Relaxed structures: InGaS3

Biaxial strain was applied to InGaS3 in the (100) plane. Positive strain is tensile. Indices refer to the conventional cell of the ordered crystal (C2/m). The atoms and the rest of the lattice relaxed, so that the only stress is the imposed one.

InGaS3 (C2/m), relaxed in PBE (VASP):
{"group": "C2/m", "cell": {"a": 16.808, "b": 3.798, "c": 7.221, "beta": 101.73}, "sites": [["Ga", "4i", 0.0894, 0, 0.7993], ["In", "4i", 0.1494, 0.5, 0.3133], ["S", "4i", 0.0109, 0.5, 0.7516], ["S", "4i", 0.1718, 0, 0.5727], ["S", "4i", 0.175, 0, 0.0911]]}

InGaS3 (C2/m), -2% biaxial strain in the (100) plane, relaxed in PBE (VASP):
{"group": "C2/m", "cell": {"a": 17.773, "b": 3.722, "c": 7.076, "beta": 100.91}, "sites": [["Ga", "4i", 0.0894, 0, 0.7955], ["In", "4i", 0.1357, 0.5, 0.3119], ["S", "4i", 0.0132, 0.5, 0.7544], ["S", "4i", 0.1689, 0, 0.5713], ["S", "4i", 0.1698, 0, 0.0907]]}

InGaS3 (C2/m), -1% biaxial strain in the (100) plane, relaxed in PBE (VASP):
{"group": "C2/m", "cell": {"a": 17.167, "b": 3.76, "c": 7.149, "beta": 101.37}, "sites": [["Ga", "4i", 0.0895, 0, 0.7977], ["In", "4i", 0.1443, 0.5, 0.3133], ["S", "4i", 0.0116, 0.5, 0.7527], ["S", "4i", 0.1715, 0, 0.5732], ["S", "4i", 0.1734, 0, 0.0907]]}

InGaS3 (C2/m), +1% biaxial strain in the (100) plane, relaxed in PBE (VASP):
{"group": "C2/m", "cell": {"a": 16.548, "b": 3.836, "c": 7.293, "beta": 102.09}, "sites": [["Ga", "4i", 0.0897, 0, 0.8005], ["In", "4i", 0.1524, 0.5, 0.3126], ["S", "4i", 0.0108, 0.5, 0.7511], ["S", "4i", 0.1714, 0, 0.5713], ["S", "4i", 0.1759, 0, 0.092]]}

InGaS3 (C2/m), +2% biaxial strain in the (100) plane, relaxed in PBE (VASP):
{"group": "C2/m", "cell": {"a": 16.334, "b": 3.874, "c": 7.365, "beta": 102.47}, "sites": [["Ga", "4i", 0.0905, 0, 0.8015], ["In", "4i", 0.154, 0.5, 0.3118], ["S", "4i", 0.0112, 0.5, 0.751], ["S", "4i", 0.1708, 0, 0.5697], ["S", "4i", 0.1765, 0, 0.0935]]}

InGaS3 (C2/m), +2% biaxial strain in the (100) plane, other dimensions held, relaxed in PBE (VASP):
{"group": "C2/m", "cell": {"a": 16.822, "b": 3.874, "c": 7.365, "beta": 101.96}, "sites": [["Ga", "4i", 0.0904, 0, 0.8], ["In", "4i", 0.149, 0.5, 0.3146], ["S", "4i", 0.0127, 0.5, 0.7518], ["S", "4i", 0.1714, 0, 0.5714], ["S", "4i", 0.1723, 0, 0.0947]]}
